Relaxed structures: CoNiCu2

In CoNiCu2, one Co atom in 6 (next to 2 Co, 5 Cu and 5 Ni) was replaced by Al, Zn or Ir. All runs used one cell of 24 atoms, in which the atoms and the lattice relaxed.

CoNiCu2 (Cm), spin-polarized, relaxed in PBE:
{"group": "Cm", "cell": {"a": 8.395, "b": 2.5, "c": 8.809, "beta": 99.26}, "sites": [["Co", "2a", 0.2468, 0, 0.3744], ["Co", "2a", 0.25, 0, 0.8683], ["Cu", "2a", 0.0005, 0, 0.0023], ["Cu", "2a", 0.2525, 0.5, 0.1243], ["Cu", "2a", 0.4983, 0.5, 0.5007], ["Cu", "2a", 0.4998, 0, 0.7504], ["Ni", "2a", 0.0027, 0.5, 0.2565], ["Ni", "2a", 0.2494, 0.5, 0.6231]]}

CoNiCu2 (Cm), spin-polarized, relaxed in r2SCAN+rVV10:
{"group": "Cm", "cell": {"a": 8.345, "b": 2.467, "c": 8.64, "beta": 99.74}, "sites": [["Co", "2a", 0.2476, 0, 0.3748], ["Co", "2a", 0.2495, 0, 0.868], ["Cu", "2a", 0.0009, 0, 0.0032], ["Cu", "2a", 0.2524, 0.5, 0.1239], ["Cu", "2a", 0.4989, 0, 0.7503], ["Cu", "2a", 0.4991, 0.5, 0.5016], ["Ni", "2a", 0.0023, 0.5, 0.2555], ["Ni", "2a", 0.2493, 0.5, 0.6227]]}

Al substituting for Co (next to 2 Co, 5 Cu and 5 Ni) in CoNiCu2 (Cm), 1 in 6, spin-polarized, relaxed in PBE:
24
Lattice="4.2134 -3.7741 0.0164 -4.2134 -3.7741 -0.0164 1.4984 0 -8.6718" pbc="T T T"
Co -0.803 -5.033 -7.539
Co 3.405 -3.774 -7.52
Co -0.803 -2.516 -7.539
Cu 1.122 -6.292 -6.515
Cu 1.129 -3.774 -6.501
Cu 1.122 -1.256 -6.515
Ni 3.039 -5.051 -5.411
Ni -1.169 -3.774 -5.431
Ni 3.039 -2.497 -5.411
Cu -3.45 -3.774 -4.377
Cu 0.75 -5.04 -4.338
Cu 0.75 -2.508 -4.338
Co -1.522 -4.974 -3.26
Co -1.522 -2.575 -3.26
Al 2.692 -3.774 -3.248
Ni 0.379 -6.277 -2.216
Ni 0.355 -3.774 -2.188
Ni 0.379 -1.272 -2.216
Cu 2.281 -5.043 -1.063
Cu -1.943 -3.774 -1.073
Cu 2.281 -2.505 -1.063
Cu 0.003 -5.031 -0.01
Cu 4.215 -3.774 -0.008
Cu 0.003 -2.517 -0.01

Al substituting for Co (next to 2 Co, 5 Cu and 5 Ni) in CoNiCu2 (Cm), 1 in 6, spin-polarized, relaxed in r2SCAN+rVV10:
24
Lattice="4.1845 -3.7355 -0.0045 -4.1845 -3.7355 0.0045 1.5303 0 -8.4841" pbc="T T T"
Co -0.758 -4.985 -7.367
Co 3.418 -3.735 -7.363
Co -0.758 -2.486 -7.367
Cu 1.151 -6.229 -6.374
Cu 1.155 -3.735 -6.353
Cu 1.151 -1.242 -6.374
Ni 3.04 -5.003 -5.3
Ni -1.135 -3.735 -5.298
Ni 3.04 -2.468 -5.3
Cu 0.764 -4.989 -4.25
Cu 4.954 -3.735 -4.279
Cu 0.764 -2.482 -4.25
Co -1.5 -4.924 -3.181
Al 2.688 -3.735 -3.19
Co -1.5 -2.547 -3.181
Ni 0.386 -6.217 -2.161
Ni 0.386 -1.254 -2.161
Ni 0.376 -3.735 -2.137
Cu 2.272 -4.991 -1.048
Cu -1.92 -3.735 -1.038
Cu 2.272 -2.48 -1.048
Cu 0.001 -4.978 -0.018
Cu 4.187 -3.735 -0.038
Cu 0.001 -2.493 -0.018

Zn substituting for Co (next to 2 Co, 5 Cu and 5 Ni) in CoNiCu2 (Cm), 1 in 6, spin-polarized, relaxed in PBE:
24
Lattice="4.2133 -3.7727 0.0193 -4.2133 -3.7727 -0.0193 1.4924 0 -8.6784" pbc="T T T"
Co -0.808 -5.034 -7.546
Co 3.402 -3.773 -7.527
Co -0.808 -2.512 -7.546
Cu 1.118 -6.29 -6.519
Cu 1.126 -3.773 -6.503
Cu 1.118 -1.256 -6.519
Ni 3.039 -5.055 -5.426
Ni -1.172 -3.773 -5.44
Ni 3.039 -2.491 -5.426
Cu -3.462 -3.773 -4.381
Cu 0.749 -5.039 -4.34
Cu 0.749 -2.506 -4.34
Co -1.522 -4.963 -3.268
Co -1.522 -2.582 -3.268
Zn 2.677 -3.773 -3.248
Ni 0.39 -6.271 -2.211
Ni 0.332 -3.773 -2.181
Ni 0.39 -1.275 -2.211
Cu 2.28 -5.039 -1.065
Cu -1.944 -3.773 -1.07
Cu 2.28 -2.506 -1.065
Cu 0.003 -5.03 -0.009
Cu 4.213 -3.773 -0.005
Cu 0.003 -2.515 -0.009

Ir substituting for Co (next to 2 Co, 5 Cu and 5 Ni) in CoNiCu2 (Cm), 1 in 6, spin-polarized, relaxed in PBE:
24
Lattice="4.2181 -3.7764 0.0247 -4.2181 -3.7764 -0.0247 1.4832 0 -8.7232" pbc="T T T"
Co -0.822 -5.028 -7.586
Co 3.396 -3.776 -7.56
Co -0.822 -2.525 -7.586
Cu 1.111 -6.294 -6.558
Cu 1.106 -3.776 -6.556
Cu 1.111 -1.259 -6.558
Ni 3.032 -5.044 -5.452
Ni -1.187 -3.776 -5.459
Ni 3.032 -2.509 -5.452
Cu 0.731 -5.045 -4.389
Cu -3.434 -3.776 -4.414
Cu 0.731 -2.507 -4.389
Co -1.526 -5.006 -3.271
Co -1.526 -2.547 -3.271
Ir 2.683 -3.776 -3.249
Ni 0.384 -6.285 -2.227
Ni 0.341 -3.776 -2.225
Ni 0.384 -1.268 -2.227
Cu -1.94 -3.776 -1.087
Cu 2.278 -5.049 -1.033
Cu 2.278 -2.503 -1.033
Cu 0.003 -5.034 -0.011
Cu -4.209 -3.776 -0.038
Cu 0.003 -2.519 -0.011

Ir substituting for Co (next to 2 Co, 5 Cu and 5 Ni) in CoNiCu2 (Cm), 1 in 6, spin-polarized, relaxed in r2SCAN+rVV10:
24
Lattice="4.193 -3.7249 0.0113 -4.193 -3.7249 -0.0113 1.5009 0 -8.5508" pbc="T T T"
Co -0.793 -4.949 -7.425
Co 3.405 -3.725 -7.414
Co -0.793 -2.501 -7.425
Cu 1.128 -6.208 -6.428
Cu 1.125 -3.725 -6.427
Cu 1.128 -1.241 -6.428
Ni 3.024 -4.977 -5.353
Ni 3.024 -2.473 -5.353
Ni -1.168 -3.725 -5.338
Cu 0.732 -4.977 -4.311
Cu -3.413 -3.725 -4.321
Cu 0.732 -2.473 -4.311
Co -1.514 -4.94 -3.202
Ir 2.676 -3.725 -3.192
Co -1.514 -2.51 -3.202
Ni 0.396 -6.198 -2.173
Ni 0.35 -3.725 -2.175
Ni 0.396 -1.252 -2.173
Cu -1.921 -3.725 -1.055
Cu 2.274 -4.983 -1.012
Cu 2.274 -2.467 -1.012
Cu 0.006 -4.965 -0.019
Cu -4.187 -3.725 -0.035
Cu 0.006 -2.484 -0.019
